Relaxed structures: Ru2NiAl3

In Ru2NiAl3, every Ni atom was replaced by Co, Cu or Rh. Each began in the structure of Ru2NiAl3, and the atoms and the lattice relaxed within its symmetry.

Ru2NiAl3 (Cmmm), relaxed in LDA (VASP):
{"group": "Cmmm", "cell": {"a": 4.075, "b": 12.259, "c": 3.003}, "sites": [["Al", "2c", 0, 0.5, 0.5], ["Al", "4j", 0, 0.1676, 0.5], ["Ni", "2a", 0, 0, 0], ["Ru", "4i", 0, 0.3392, 0]]}

Ru2NiAl3 (Cmmm), relaxed in OFR2 (VASP):
{"group": "Cmmm", "cell": {"a": 4.098, "b": 12.334, "c": 3.019}, "sites": [["Al", "2c", 0, 0.5, 0.5], ["Al", "4j", 0, 0.168, 0.5], ["Ni", "2a", 0, 0, 0], ["Ru", "4i", 0, 0.3392, 0]]}

Ru2NiAl3 (Cmmm), relaxed in HISS (our DFT code):
{"group": "Cmmm", "cell": {"a": 4.07, "b": 12.301, "c": 3.006}, "sites": [["Al", "2c", 0, 0.5, 0.5], ["Al", "4j", 0, 0.1702, 0.5], ["Ni", "2a", 0, 0, 0], ["Ru", "4i", 0, 0.3402, 0]]}

Ru2NiAl3 (Cmmm), relaxed in HSE06 (our DFT code):
{"group": "Cmmm", "cell": {"a": 4.086, "b": 12.348, "c": 3.018}, "sites": [["Al", "2c", 0, 0.5, 0.5], ["Al", "4j", 0, 0.1699, 0.5], ["Ni", "2a", 0, 0, 0], ["Ru", "4i", 0, 0.3401, 0]]}

Ru2CoAl3 (Cmmm), relaxed in LDA (VASP):
{"group": "Cmmm", "cell": {"a": 4.111, "b": 12.314, "c": 2.938}, "sites": [["Al", "2c", 0, 0.5, 0.5], ["Al", "4j", 0, 0.1632, 0.5], ["Co", "2a", 0, 0, 0], ["Ru", "4i", 0, 0.3357, 0]]}

Ru2CoAl3 (Cmmm), relaxed in OFR2 (VASP):
{"group": "Cmmm", "cell": {"a": 4.132, "b": 12.389, "c": 2.957}, "sites": [["Al", "2c", 0, 0.5, 0.5], ["Al", "4j", 0, 0.1638, 0.5], ["Co", "2a", 0, 0, 0], ["Ru", "4i", 0, 0.336, 0]]}

Ru2CoAl3 (Cmmm), relaxed in HISS (our DFT code):
{"group": "Cmmm", "cell": {"a": 4.101, "b": 12.332, "c": 2.945}, "sites": [["Al", "2c", 0, 0.5, 0.5], ["Al", "4j", 0, 0.1653, 0.5], ["Co", "2a", 0, 0, 0], ["Ru", "4i", 0, 0.3376, 0]]}

Ru2CoAl3 (Cmmm), relaxed in HSE06 (our DFT code):
{"group": "Cmmm", "cell": {"a": 4.119, "b": 12.386, "c": 2.957}, "sites": [["Al", "2c", 0, 0.5, 0.5], ["Al", "4j", 0, 0.1653, 0.5], ["Co", "2a", 0, 0, 0], ["Ru", "4i", 0, 0.3374, 0]]}

Ru2CuAl3 (Cmmm), relaxed in LDA (VASP):
{"group": "Cmmm", "cell": {"a": 4.097, "b": 12.424, "c": 3.022}, "sites": [["Al", "2c", 0, 0.5, 0.5], ["Al", "4j", 0, 0.1731, 0.5], ["Cu", "2a", 0, 0, 0], ["Ru", "4i", 0, 0.3409, 0]]}

Ru2CuAl3 (Cmmm), relaxed in OFR2 (VASP):
{"group": "Cmmm", "cell": {"a": 4.12, "b": 12.492, "c": 3.041}, "sites": [["Al", "2c", 0, 0.5, 0.5], ["Al", "4j", 0, 0.1734, 0.5], ["Cu", "2a", 0, 0, 0], ["Ru", "4i", 0, 0.341, 0]]}

Ru2CuAl3 (Cmmm), relaxed in HISS (our DFT code):
{"group": "Cmmm", "cell": {"a": 4.094, "b": 12.432, "c": 3.045}, "sites": [["Al", "2c", 0, 0.5, 0.5], ["Al", "4j", 0, 0.1753, 0.5], ["Cu", "2a", 0, 0, 0], ["Ru", "4i", 0, 0.3415, 0]]}

Ru2CuAl3 (Cmmm), relaxed in HSE06 (our DFT code):
{"group": "Cmmm", "cell": {"a": 4.111, "b": 12.488, "c": 3.053}, "sites": [["Al", "2c", 0, 0.5, 0.5], ["Al", "4j", 0, 0.1751, 0.5], ["Cu", "2a", 0, 0, 0], ["Ru", "4i", 0, 0.3416, 0]]}

Ru2RhAl3 (Cmmm), relaxed in LDA (VASP):
{"group": "Cmmm", "cell": {"a": 4.186, "b": 12.558, "c": 2.952}, "sites": [["Al", "2c", 0, 0.5, 0.5], ["Al", "4j", 0, 0.1683, 0.5], ["Rh", "2a", 0, 0, 0], ["Ru", "4i", 0, 0.3346, 0]]}

Ru2RhAl3 (Cmmm), relaxed in HISS (our DFT code):
{"group": "Cmmm", "cell": {"a": 4.179, "b": 12.558, "c": 2.963}, "sites": [["Al", "2c", 0, 0.5, 0.5], ["Al", "4j", 0, 0.1701, 0.5], ["Rh", "2a", 0, 0, 0], ["Ru", "4i", 0, 0.3354, 0]]}

Ru2RhAl3 (Cmmm), held on the lattice of Ru2NiAl3, relaxed in r2SCAN (our DFT code):
{"group": "Cmmm", "cell": {"a": 4.107, "b": 12.362, "c": 3.022}, "sites": [["Al", "2c", 0, 0.5, 0.5], ["Al", "4j", 0, 0.1686, 0.5], ["Rh", "2a", 0, 0, 0], ["Ru", "4i", 0, 0.3349, 0]]}

Ru2RhAl3 (Cmmm), held on the lattice of Ru2NiAl3, relaxed in PBEsol (our DFT code):
{"group": "Cmmm", "cell": {"a": 4.1, "b": 12.337, "c": 3.018}, "sites": [["Al", "2c", 0, 0.5, 0.5], ["Al", "4j", 0, 0.1683, 0.5], ["Rh", "2a", 0, 0, 0], ["Ru", "4i", 0, 0.3346, 0]]}

Ru2RhAl3 (Cmmm), held on the lattice of Ru2NiAl3, relaxed in LDA (VASP):
{"group": "Cmmm", "cell": {"a": 4.075, "b": 12.259, "c": 3.003}, "sites": [["Al", "2c", 0, 0.5, 0.5], ["Al", "4j", 0, 0.1682, 0.5], ["Rh", "2a", 0, 0, 0], ["Ru", "4i", 0, 0.3346, 0]]}

Ru2RhAl3 (Cmmm), held on the lattice of Ru2NiAl3, relaxed in OFR2 (VASP):
{"group": "Cmmm", "cell": {"a": 4.098, "b": 12.334, "c": 3.019}, "sites": [["Al", "2c", 0, 0.5, 0.5], ["Al", "4j", 0, 0.1685, 0.5], ["Rh", "2a", 0, 0, 0], ["Ru", "4i", 0, 0.3348, 0]]}

Ru2RhAl3 (Cmmm), held on the lattice of Ru2NiAl3, relaxed in HISS (our DFT code):
{"group": "Cmmm", "cell": {"a": 4.069, "b": 12.299, "c": 3.006}, "sites": [["Al", "2c", 0, 0.5, 0.5], ["Al", "4j", 0, 0.1698, 0.5], ["Rh", "2a", 0, 0, 0], ["Ru", "4i", 0, 0.3354, 0]]}

Ru2RhAl3 (Cmmm), held on the lattice of Ru2NiAl3, relaxed in HSE06 (our DFT code):
{"group": "Cmmm", "cell": {"a": 4.086, "b": 12.348, "c": 3.019}, "sites": [["Al", "2c", 0, 0.5, 0.5], ["Al", "4j", 0, 0.1693, 0.5], ["Rh", "2a", 0, 0, 0], ["Ru", "4i", 0, 0.3354, 0]]}
